Relaxed structures: In2AlGaS4

Biaxial strain was applied to In2AlGaS4 in the (010) plane. Positive strain is tensile. Indices refer to the conventional cell of the ordered crystal (Cm). The atoms and the rest of the lattice relaxed, so that the only stress is the imposed one.

In2AlGaS4 (Cm), relaxed in PBEsol:
{"group": "Cm", "cell": {"a": 10.82, "b": 6.791, "c": 6.047, "beta": 123.82}, "sites": [["Al", "2a", 0.3799, 0.5, 0.5753], ["Ga", "2a", 0.1189, 0, 0.3165], ["In", "2a", 0.0834, 0.5, 0.8367], ["In", "2a", 0.4166, 0, 0.1672], ["S", "2a", 0.1162, 0, 0.6837], ["S", "2a", 0.3824, 0.5, 0.9461], ["S", "4b", 0.2513, 0.2506, 0.2851]]}

In2AlGaS4 (Cm), relaxed in r2SCAN+SOC:
{"group": "Cm", "cell": {"a": 10.982, "b": 6.876, "c": 6.107, "beta": 123.64}, "sites": [["Al", "2a", 0.38, 0.5, 0.5726], ["Ga", "2a", 0.1187, 0, 0.3134], ["In", "2a", 0.0904, 0.5, 0.8479], ["In", "2a", 0.4092, 0, 0.163], ["S", "2a", 0.1108, 0, 0.6718], ["S", "2a", 0.3877, 0.5, 0.9443], ["S", "4b", 0.2516, 0.2507, 0.2915]]}

In2AlGaS4 (Cm), -0.5% biaxial strain in the (010) plane, relaxed in r2SCAN:
{"group": "Cm", "cell": {"a": 10.931, "b": 6.89, "c": 6.078, "beta": 123.64}, "sites": [["Al", "2a", 0.3796, 0.5, 0.5723], ["Ga", "2a", 0.1191, 0, 0.3139], ["In", "2a", 0.0892, 0.5, 0.8456], ["In", "2a", 0.4106, 0, 0.1639], ["S", "2a", 0.1117, 0, 0.674], ["S", "2a", 0.3868, 0.5, 0.9447], ["S", "4b", 0.2515, 0.2507, 0.2907]]}

In2AlGaS4 (Cm), -0.5% biaxial strain in the (010) plane, relaxed in PBEsol:
{"group": "Cm", "cell": {"a": 10.766, "b": 6.806, "c": 6.017, "beta": 123.82}, "sites": [["Al", "2a", 0.3796, 0.5, 0.5749], ["Ga", "2a", 0.1192, 0, 0.3168], ["In", "2a", 0.0819, 0.5, 0.8351], ["In", "2a", 0.4181, 0, 0.1689], ["S", "2a", 0.1172, 0, 0.6859], ["S", "2a", 0.3814, 0.5, 0.9462], ["S", "4b", 0.2513, 0.2506, 0.284]]}

In2AlGaS4 (Cm), -0.5% biaxial strain in the (010) plane, relaxed in r2SCAN+SOC:
{"group": "Cm", "cell": {"a": 10.927, "b": 6.89, "c": 6.076, "beta": 123.64}, "sites": [["Al", "2a", 0.3797, 0.5, 0.5722], ["Ga", "2a", 0.119, 0, 0.3136], ["In", "2a", 0.089, 0.5, 0.8461], ["In", "2a", 0.4108, 0, 0.1647], ["S", "2a", 0.1119, 0, 0.674], ["S", "2a", 0.3866, 0.5, 0.9444], ["S", "4b", 0.2515, 0.2507, 0.2904]]}

In2AlGaS4 (Cm), +0.5% biaxial strain in the (010) plane, relaxed in r2SCAN:
{"group": "Cm", "cell": {"a": 11.04, "b": 6.863, "c": 6.139, "beta": 123.64}, "sites": [["Al", "2a", 0.3802, 0.5, 0.573], ["Ga", "2a", 0.1185, 0, 0.3134], ["In", "2a", 0.0921, 0.5, 0.8492], ["In", "2a", 0.4074, 0, 0.1605], ["S", "2a", 0.1096, 0, 0.6695], ["S", "2a", 0.3889, 0.5, 0.9444], ["S", "4b", 0.2516, 0.2506, 0.2929]]}

In2AlGaS4 (Cm), +0.5% biaxial strain in the (010) plane, relaxed in PBEsol:
{"group": "Cm", "cell": {"a": 10.874, "b": 6.777, "c": 6.078, "beta": 123.82}, "sites": [["Al", "2a", 0.3802, 0.5, 0.5757], ["Ga", "2a", 0.1186, 0, 0.3162], ["In", "2a", 0.085, 0.5, 0.8385], ["In", "2a", 0.415, 0, 0.1655], ["S", "2a", 0.1152, 0, 0.6815], ["S", "2a", 0.3834, 0.5, 0.946], ["S", "4b", 0.2513, 0.2505, 0.2862]]}

In2AlGaS4 (Cm), +0.5% biaxial strain in the (010) plane, relaxed in r2SCAN+SOC:
{"group": "Cm", "cell": {"a": 11.037, "b": 6.863, "c": 6.137, "beta": 123.64}, "sites": [["Al", "2a", 0.3803, 0.5, 0.5729], ["Ga", "2a", 0.1184, 0, 0.3131], ["In", "2a", 0.0919, 0.5, 0.8497], ["In", "2a", 0.4076, 0, 0.1614], ["S", "2a", 0.1098, 0, 0.6695], ["S", "2a", 0.3887, 0.5, 0.9441], ["S", "4b", 0.2516, 0.2506, 0.2926]]}

In2AlGaS4 (Cm), +1% biaxial strain in the (010) plane, relaxed in r2SCAN:
{"group": "Cm", "cell": {"a": 11.095, "b": 6.851, "c": 6.17, "beta": 123.64}, "sites": [["Al", "2a", 0.3805, 0.5, 0.5733], ["Ga", "2a", 0.1182, 0, 0.313], ["In", "2a", 0.0935, 0.5, 0.8513], ["In", "2a", 0.4059, 0, 0.159], ["S", "2a", 0.1086, 0, 0.6671], ["S", "2a", 0.3899, 0.5, 0.9442], ["S", "4b", 0.2517, 0.2506, 0.294]]}

In2AlGaS4 (Cm), +1% biaxial strain in the (010) plane, relaxed in PBEsol:
{"group": "Cm", "cell": {"a": 10.928, "b": 6.765, "c": 6.108, "beta": 123.82}, "sites": [["Al", "2a", 0.3805, 0.5, 0.5761], ["Ga", "2a", 0.1183, 0, 0.3158], ["In", "2a", 0.0864, 0.5, 0.8404], ["In", "2a", 0.4134, 0, 0.1639], ["S", "2a", 0.1142, 0, 0.6792], ["S", "2a", 0.3845, 0.5, 0.9458], ["S", "4b", 0.2514, 0.2505, 0.2873]]}

In2AlGaS4 (Cm), +1% biaxial strain in the (010) plane, relaxed in r2SCAN+SOC:
{"group": "Cm", "cell": {"a": 11.092, "b": 6.851, "c": 6.168, "beta": 123.64}, "sites": [["Al", "2a", 0.3806, 0.5, 0.5732], ["Ga", "2a", 0.1181, 0, 0.3127], ["In", "2a", 0.0933, 0.5, 0.8517], ["In", "2a", 0.406, 0, 0.1597], ["S", "2a", 0.1088, 0, 0.6671], ["S", "2a", 0.3898, 0.5, 0.9439], ["S", "4b", 0.2517, 0.2506, 0.2937]]}

In2AlGaS4 (Cm), +1% biaxial strain in the (010) plane, other dimensions held, relaxed in r2SCAN:
{"group": "Cm", "cell": {"a": 11.095, "b": 6.876, "c": 6.17, "beta": 123.64}, "sites": [["Al", "2a", 0.3803, 0.5, 0.5729], ["Ga", "2a", 0.1184, 0, 0.3129], ["In", "2a", 0.0939, 0.5, 0.8515], ["In", "2a", 0.4056, 0, 0.1591], ["S", "2a", 0.1084, 0, 0.6668], ["S", "2a", 0.3901, 0.5, 0.9441], ["S", "4b", 0.2517, 0.2506, 0.2943]]}

In2AlGaS4 (Cm), +1% biaxial strain in the (010) plane, other dimensions held, relaxed in PBEsol:
{"group": "Cm", "cell": {"a": 10.928, "b": 6.791, "c": 6.108, "beta": 123.82}, "sites": [["Al", "2a", 0.3803, 0.5, 0.5756], ["Ga", "2a", 0.1185, 0, 0.3158], ["In", "2a", 0.0869, 0.5, 0.8408], ["In", "2a", 0.413, 0, 0.1636], ["S", "2a", 0.114, 0, 0.6789], ["S", "2a", 0.3846, 0.5, 0.9458], ["S", "4b", 0.2514, 0.2505, 0.2877]]}

In2AlGaS4 (Cm), +1% biaxial strain in the (010) plane, other dimensions held, relaxed in r2SCAN+SOC:
{"group": "Cm", "cell": {"a": 11.092, "b": 6.876, "c": 6.168, "beta": 123.64}, "sites": [["Al", "2a", 0.3804, 0.5, 0.5728], ["Ga", "2a", 0.1183, 0, 0.3127], ["In", "2a", 0.0937, 0.5, 0.852], ["In", "2a", 0.4057, 0, 0.1596], ["S", "2a", 0.1086, 0, 0.6668], ["S", "2a", 0.3899, 0.5, 0.9439], ["S", "4b", 0.2517, 0.2506, 0.294]]}
